Relaxed structures: TiGeO4

In TiGeO4, every Ti atom was replaced by Si, Zr or Hf. Each began in the structure of TiGeO4, and the atoms and the lattice relaxed within its symmetry.

ZrGeO4 (Pmn21), held on the lattice of TiGeO4, relaxed in PBEsol (VASP):
{"group": "Pmn2_1", "cell": {"a": 2.91, "b": 9.044, "c": 4.516}, "sites": [["Ge", "2a", 0, 0.888, 0.5013], ["O", "2a", 0, 0.0319, 0.7883], ["O", "2a", 0, 0.1937, 0.2044], ["O", "2a", 0, 0.5482, 0.7562], ["O", "2a", 0, 0.73, 0.2489], ["Zr", "2a", 0, 0.3623, 0.5009]]}
